Relaxed structures from a DFT study of interstitial C in Al2O3 (R-3c)

They can include metastable forms, forms that only their symmetry keeps from distorting, and reference structures, such as a clean host or a free molecule. Many lattices were held, and may come from another functional.

A supercell with the defect (32 Al, 1 C and 48 O atoms, charge +4), relaxed in r2SCAN:
81
Lattice="-4.7539 -8.2341 0 -9.5079 0 0 -4.7539 -2.7447 -8.6536" pbc="T T T"
Al -14.263 -5.489 -8.649
Al -14.222 -8.174 -8.388
Al -9.509 -8.234 -8.4
Al -7.102 -4.182 -8.388
Al -11.957 -4.111 -8.388
Al -9.51 -2.745 -8.312
O -13.34 -9.596 -7.631
O -8.595 -9.618 -7.582
O -15.878 -8.359 -7.594
O -11.165 -8.333 -7.581
O -8.768 -6.749 -7.582
O -10.97 -5.453 -7.594
O -8.773 -4.235 -7.631
O -6.434 -2.655 -7.594
O -11.169 -2.635 -7.63
O -13.52 -6.737 -7.522
O -6.209 -5.508 -7.522
O -13.552 -4.22 -7.522
Al -7.122 -6.9 -6.72
Al -11.858 -6.834 -6.72
Al -4.793 -2.735 -6.72
Al -16.656 -9.657 -6.318
Al -11.923 -9.568 -6.318
Al -9.458 -5.477 -6.319
Al -14.263 -5.489 -6.106
O -14.911 -9.858 -5.408
O -10.288 -9.733 -5.441
O -7.824 -8.161 -5.442
O -12.621 -8.135 -5.409
O -15.17 -6.913 -5.375
O -10.416 -6.81 -5.441
O -12.577 -5.564 -5.376
O -7.866 -5.591 -5.408
O -5.535 -3.993 -5.376
O -10.157 -3.867 -5.409
O -12.794 -2.745 -5.408
C -9.509 -2.745 -5.409
O -8.214 -2.745 -5.408
Al -9.509 -8.234 -4.711
Al -14.212 -8.246 -4.499
Al -7.168 -4.156 -4.499
Al -11.902 -4.067 -4.498
Al -7.105 -6.889 -4.097
Al -11.876 -6.824 -4.097
Al -4.793 -2.755 -4.097
O -10.963 -8.215 -3.295
O -8.766 -6.984 -3.294
O -4.046 -1.267 -3.295
O -6.216 -8.271 -3.224
O -13.521 -6.973 -3.235
O -11.125 -5.363 -3.224
O -6.412 -5.389 -3.235
O -8.586 -4.127 -3.187
O -3.841 -4.105 -3.235
O -11.168 -2.852 -3.186
O -6.433 -2.833 -3.223
O -8.774 -1.253 -3.186
Al -9.509 -2.744 -2.505
Al -9.468 -5.548 -2.429
Al -4.755 -5.489 -2.417
Al -2.45 -1.378 -2.429
Al -7.101 -1.307 -2.429
Al -9.509 -8.234 -2.168
Al -14.248 -8.181 -1.904
Al -7.094 -4.157 -1.904
Al -11.94 -4.13 -1.904
O -12.605 -8.361 -1.082
O -5.482 -6.749 -1.082
O -12.81 -5.49 -1.082
O -8.07 -5.489 -1.081
O -5.481 -4.233 -1.082
O -10.193 -4.127 -1.138
O -7.973 -2.648 -1.139
O -3.099 -2.62 -1.082
O -10.362 -1.463 -1.138
O -7.971 -8.333 -1.025
O -10.193 -6.856 -1.025
O -5.609 -1.283 -1.025
Al -11.94 -6.849 -0.259
Al -7.094 -6.822 -0.259
Al -4.74 -2.798 -0.26

A supercell with the defect (64 Al, 1 C and 96 O atoms, charge +4), relaxed in r2SCAN:
161
Lattice="9.5079 -5.4894 -4.3268 0 10.9788 -4.3268 9.5079 5.4894 4.3268" pbc="T T T"
Al 9.502 5.495 -6.729
Al 11.881 6.849 -6.252
Al 7.119 6.901 -6.314
Al 9.489 2.758 -6.243
O 8.781 -1.487 -5.409
O 11.152 0.131 -5.383
O 8.578 1.382 -5.402
O 11.182 2.627 -5.41
O 6.385 2.663 -5.409
O 8.739 4.234 -5.403
O 13.529 4.227 -5.403
C 4.754 5.489 -5.409
O 6.048 5.489 -5.409
O 10.948 5.489 -5.409
O 4.107 6.61 -5.409
O 8.739 6.744 -5.414
O 13.529 6.751 -5.414
O 6.385 8.314 -5.409
O 11.182 8.351 -5.408
O 3.849 9.567 -5.403
O 8.578 9.595 -5.416
O 13.441 9.696 -5.302
Al 9.484 0.001 -4.565
Al 11.881 4.129 -4.565
Al 9.489 8.22 -4.574
Al 14.304 8.173 -4.59
Al 7.119 4.076 -4.504
Al 4.795 8.243 -4.504
Al 9.513 -2.738 -4.087
Al 7.13 1.355 -4.088
Al 11.827 1.374 -4.071
Al 9.502 5.483 -4.088
Al 14.265 5.48 -4.087
Al 2.386 9.603 -4.088
Al 7.146 9.614 -4.088
Al 11.821 9.563 -4.074
Al 16.708 9.572 -4.074
Al 14.262 10.978 -3.931
O 7.85 -2.844 -3.26
O 10.22 -1.26 -3.254
O 3.114 2.885 -3.261
O 15.193 4.129 -3.254
O 7.829 5.37 -3.261
O 15.006 6.974 -3.26
O 3.319 8.211 -3.261
O 15.025 9.482 -3.289
O 3.112 11.098 -3.25
O 12.585 11.065 -3.29
O 10.433 -4.107 -3.241
O 5.488 -1.246 -3.243
O 8.047 -0.001 -3.245
O 12.802 -0.001 -3.245
O 5.488 1.245 -3.248
O 10.22 1.258 -3.236
O 7.85 2.842 -3.23
O 12.64 2.81 -3.245
O 5.668 4.08 -3.201
O 10.433 4.106 -3.25
O 3.077 5.402 -3.201
O 12.62 5.369 -3.241
O 5.517 6.984 -3.201
O 10.235 6.974 -3.245
O 8.063 8.246 -3.248
O 17.571 8.221 -3.243
O 12.827 8.256 -3.23
O 0.728 9.493 -3.245
O 5.498 9.493 -3.23
O 10.22 9.491 -3.243
O 7.862 11.085 -3.245
O 17.337 11.096 -3.23
O 5.685 12.338 -3.237
Al 4.754 5.489 -2.559
Al 7.13 -1.356 -2.403
Al 11.827 -1.375 -2.42
Al 4.749 2.667 -2.417
Al 9.513 2.737 -2.404
Al 14.289 2.795 -2.42
Al 2.313 6.904 -2.417
Al 7.2 6.895 -2.417
Al 11.894 6.863 -2.402
Al 16.654 6.853 -2.403
Al 4.757 10.986 -2.404
Al 9.494 10.969 -2.403
Al 14.262 -0.001 -2.054
Al 14.303 8.224 -1.987
Al 11.856 12.32 -1.987
Al 4.752 -0.024 -1.917
Al 9.484 -0.002 -1.925
Al 2.304 4.122 -1.901
Al 7.163 4.05 -1.901
Al 11.877 4.126 -1.925
Al 16.65 4.138 -1.925
Al 9.53 8.243 -1.917
Al 4.796 8.294 -1.901
Al 7.144 12.33 -1.925
O 4.055 4.136 -1.189
O 6.275 5.559 -1.189
O 3.933 6.771 -1.189
O 1.657 -0.126 -1.082
O 6.398 -0.125 -1.075
O 11.152 -0.133 -1.108
O 4.018 1.508 -1.083
O 8.781 1.485 -1.082
O 1.46 2.74 -1.076
O 6.195 2.73 -1.056
O 10.968 2.748 -1.088
O 15.703 2.758 -1.108
O 8.782 4.01 -1.076
O 13.526 3.98 -1.081
O 11.165 5.614 -1.082
O 15.906 5.613 -1.089
O 8.57 6.842 -1.083
O 13.356 6.9 -1.087
O 6.423 8.116 -1.056
O 11.183 8.155 -1.077
O 8.794 9.719 -1.075
O 13.615 9.857 -1.082
O 6.207 10.978 -1.082
O 11 10.978 -1.082
O 8.794 12.237 -1.089
O 6.423 13.84 -1.108
O 11.183 13.801 -1.087
O 15.783 -0.071 -0.975
O 13.563 1.352 -0.975
Al 11.812 1.366 -0.263
Al 16.671 1.438 -0.263
Al 2.369 1.362 -0.239
Al 7.142 1.35 -0.238
Al 9.521 5.486 -0.239
Al 14.26 5.512 -0.247
Al 7.144 9.626 -0.238
Al 11.856 9.636 -0.177
Al 9.53 13.713 -0.247
Al 4.754 5.489 -0.11
Al 9.499 2.745 0.24
Al 11.883 6.87 0.238
Al 9.494 10.987 0.239
Al 4.782 2.693 0.256
Al 14.257 2.821 0.253
Al 7.162 6.91 0.256
O 15.176 1.408 1.037
O 10.422 1.357 1.067
O 7.865 2.618 1.073
O 12.622 2.603 1.097
O 3.132 2.679 1.081
O 5.484 4.225 1.081
O 10.225 4.226 1.086
O 7.999 5.489 1.081
O 12.807 5.489 1.081
O 5.484 6.753 1.081
O 10.225 6.751 1.077
O 7.865 8.36 1.09
O 10.422 9.62 1.096
O 7.862 10.871 1.081
O 10.22 12.465 1.079
Al 7.162 4.067 1.907
Al 11.883 4.108 1.924
Al 9.499 8.232 1.923
Al 9.521 5.491 2.402
O 8.57 4.135 3.246
O 8.782 6.967 3.239

A supercell with the defect (32 Al, 1 C and 48 O atoms, charge +4), relaxed in HSE06:
81
Lattice="-4.7509 -8.2288 0 -9.5018 0 0 -4.7509 -2.7429 -8.6486" pbc="T T T"
Al -14.252 -5.487 -8.643
Al -14.211 -8.171 -8.382
Al -9.501 -8.23 -8.395
Al -7.096 -4.18 -8.383
Al -11.948 -4.109 -8.382
Al -9.502 -2.744 -8.31
O -13.33 -9.591 -7.63
O -8.588 -9.614 -7.578
O -15.866 -8.355 -7.59
O -11.156 -8.329 -7.578
O -8.76 -6.746 -7.578
O -10.961 -5.45 -7.59
O -8.766 -4.234 -7.629
O -6.429 -2.654 -7.59
O -11.16 -2.634 -7.629
O -13.51 -6.734 -7.517
O -6.203 -5.505 -7.517
O -13.542 -4.219 -7.517
Al -7.115 -6.897 -6.718
Al -11.848 -6.83 -6.718
Al -4.789 -2.734 -6.718
Al -16.644 -9.652 -6.316
Al -11.913 -9.562 -6.316
Al -9.449 -5.476 -6.316
Al -14.252 -5.487 -6.098
O -14.896 -9.858 -5.405
O -10.28 -9.728 -5.44
O -7.817 -8.157 -5.44
O -12.612 -8.132 -5.406
O -15.159 -6.911 -5.371
O -10.408 -6.807 -5.44
O -12.567 -5.562 -5.371
O -7.86 -5.589 -5.406
O -5.53 -3.991 -5.372
O -10.146 -3.86 -5.406
O -12.783 -2.745 -5.406
C -9.502 -2.745 -5.406
O -8.213 -2.745 -5.406
Al -9.502 -8.231 -4.714
Al -14.2 -8.242 -4.495
Al -7.162 -4.155 -4.496
Al -11.893 -4.065 -4.495
Al -7.098 -6.887 -4.093
Al -11.866 -6.82 -4.094
Al -4.789 -2.754 -4.094
O -10.954 -8.211 -3.295
O -8.759 -6.981 -3.294
O -4.041 -1.267 -3.295
O -6.21 -8.267 -3.222
O -13.51 -6.97 -3.233
O -11.115 -5.36 -3.222
O -6.406 -5.386 -3.234
O -8.578 -4.125 -3.183
O -3.837 -4.103 -3.234
O -11.159 -2.852 -3.182
O -6.427 -2.832 -3.221
O -8.767 -1.253 -3.183
Al -9.501 -2.744 -2.502
Al -9.46 -5.545 -2.429
Al -4.75 -5.487 -2.417
Al -2.447 -1.379 -2.429
Al -7.095 -1.308 -2.429
Al -9.501 -8.23 -2.169
Al -14.237 -8.178 -1.901
Al -7.089 -4.155 -1.901
Al -11.93 -4.128 -1.901
O -12.595 -8.358 -1.081
O -5.477 -6.746 -1.082
O -12.8 -5.488 -1.082
O -8.064 -5.487 -1.081
O -5.476 -4.231 -1.081
O -10.185 -4.126 -1.137
O -7.967 -2.648 -1.138
O -3.094 -2.618 -1.082
O -10.354 -1.463 -1.137
O -7.964 -8.329 -1.026
O -10.185 -6.853 -1.026
O -5.603 -1.283 -1.026
Al -11.929 -6.846 -0.262
Al -7.089 -6.819 -0.262
Al -4.735 -2.796 -0.262

A supercell with the defect (32 Al, 1 C and 48 O atoms, charge +4), relaxed in PBEsol:
81
Lattice="-4.7727 -8.2666 0 -9.5455 0 0 -4.7727 -2.7555 -8.6721" pbc="T T T"
Al -9.545 -8.268 -8.415
Al -14.277 -8.208 -8.404
Al -7.129 -4.199 -8.404
Al -12.002 -4.128 -8.403
Al -9.545 -2.757 -8.32
O -8.626 -9.658 -7.599
O -13.39 -9.633 -7.641
O -15.94 -8.395 -7.611
O -11.208 -8.368 -7.598
O -8.801 -6.775 -7.598
O -11.009 -5.476 -7.611
O -8.805 -4.255 -7.641
O -6.46 -2.664 -7.611
O -11.213 -2.647 -7.64
O -13.573 -6.764 -7.536
O -6.23 -5.531 -7.537
O -13.605 -4.24 -7.537
Al -11.903 -6.862 -6.738
Al -7.148 -6.928 -6.738
Al -4.811 -2.747 -6.738
Al -16.72 -9.696 -6.328
Al -11.967 -9.607 -6.328
Al -9.493 -5.501 -6.329
Al -14.318 -5.513 -6.115
O -10.327 -9.775 -5.452
O -7.851 -8.194 -5.453
O -10.457 -6.837 -5.452
O -14.967 -9.9 -5.42
O -12.668 -8.165 -5.421
O -15.23 -6.944 -5.388
O -12.622 -5.589 -5.389
O -7.894 -5.618 -5.42
O -5.556 -4.008 -5.389
O -10.195 -3.882 -5.421
O -12.847 -2.757 -5.42
C -9.545 -2.757 -5.421
O -8.247 -2.757 -5.421
Al -9.545 -8.268 -4.726
Al -14.266 -8.28 -4.513
Al -7.195 -4.174 -4.513
Al -11.947 -4.085 -4.512
Al -11.921 -6.852 -4.103
Al -7.131 -6.918 -4.103
Al -4.81 -2.767 -4.103
O -11.003 -8.249 -3.305
O -8.8 -7.014 -3.304
O -4.06 -1.271 -3.305
O -6.236 -8.305 -3.231
O -13.573 -7.003 -3.242
O -11.168 -5.382 -3.231
O -6.436 -5.41 -3.243
O -8.617 -4.146 -3.201
O -3.853 -4.122 -3.243
O -11.213 -2.865 -3.2
O -6.458 -2.848 -3.229
O -8.806 -1.257 -3.2
Al -9.545 -2.756 -2.521
Al -9.504 -5.57 -2.437
Al -4.772 -5.513 -2.426
Al -2.457 -1.385 -2.438
Al -7.128 -1.315 -2.438
Al -9.545 -8.267 -2.17
Al -14.302 -8.216 -1.906
Al -7.122 -4.174 -1.906
Al -11.985 -4.147 -1.905
O -12.652 -8.399 -1.084
O -5.501 -6.775 -1.085
O -12.862 -5.513 -1.085
O -8.103 -5.512 -1.084
O -5.5 -4.253 -1.084
O -10.231 -4.147 -1.142
O -8.003 -2.659 -1.143
O -3.108 -2.628 -1.085
O -10.403 -1.47 -1.142
O -7.999 -8.369 -1.027
O -10.232 -6.883 -1.026
O -5.631 -1.289 -1.026
Al -11.984 -6.878 -0.263
Al -7.121 -6.851 -0.263
Al -4.757 -2.809 -0.264
Al -9.545 -2.757 0.001
